Computed properties of In7N2P5 (I-4m2)

In7N2P5 was modelled from Ga7N2P5 (I-4m2; itself made from GaP by substitution) by replacing Ga by In.

We optimised the atoms and lattice with plane-wave r2SCAN in VASP, keeping the symmetry. We then ran the hybrid HSE06 (VASP) on the result. For comparison we relaxed it with PBEsol (VASP).

Computing times, on virtual CPUs of a shared Intel Xeon server
Method | k-points | One run
r2SCAN (VASP) | 6×6×6 | 3.9 min on 6 CPUs
PBEsol (VASP) | 6×6×6 | 6 min on 2 CPUs
LAK (VASP) | 6×6×6 | 11 min on 16 CPUs
HSE06 (VASP) | 4×4×4 | 26 min on 16 CPUs
One run is the wall time to compute the 14-atom cell from scratch, at fixed geometry with those k-points, plus any analysis of its bands, orbitals and charges, which differs between methods.

The formation energy's elemental references include orthorhombic P. Optical values are for the mean permittivity over polarisations, from direct transitions, broadened by 0.1 eV or more, and lack excitons, local fields and phonons. They have a k-mesh of their own (8×8×8), which can leave them a few per cent off. For HSE06 they come from the transitions of r2SCAN, all moved by the difference between the direct gaps, which can jump by a few tenths of an eV where that gap changes its k-point or its bands. The onset of absorption is not the band gap. In tests on known crystals, it was typically 23% too low in PBEsol and 8% too low in r2SCAN, but 9% too high with the hybrid HSE06.

The crystal is tetragonal (I-4m2). Its primitive cell in extended XYZ format, in Å:
14
Lattice="0 -4.0117 0 0 0 4.0117 -19.5032 -2.0058 -2.0058" pbc="T T T"
N -4.108 -2.006 0
N -15.395 -2.006 0
P -6.691 -4.012 2.006
P -9.752 -2.006 0
P -12.813 -4.012 2.006
P -17.977 -4.012 2.006
P -1.526 -4.012 2.006
In 0 0 0
In -3.051 -2.006 2.006
In -5.165 -4.012 0
In -8.215 -2.006 2.006
In -11.288 -4.012 0
In -14.338 -2.006 2.006
In -16.452 -4.012 0

Band gap (eV): r2SCAN gives 0.11, HSE06 gives 0.47, PBEsol gives 0.00
Formation energy (eV/atom): r2SCAN gives −0.186, PBEsol gives −0.047
Volume per atom (Å³): r2SCAN gives 22.42, PBEsol gives 22.16
Onset of strong absorption (10 per μm), in eV: r2SCAN gives 1.83, HSE06 gives 2.02
Reflectance at 589 nm (%): r2SCAN gives 29.5, HSE06 gives 28.7, PBEsol gives 30.8
Refractive index at 589 nm: r2SCAN gives 3.23, HSE06 gives 3.22, PBEsol gives 3.27

The r2SCAN gap is so narrow that the bands may be crossed or inverted.

At 0 K, the machine-learned potential PET-OMat-S finds no imaginary vibration in a supercell of 56 atoms.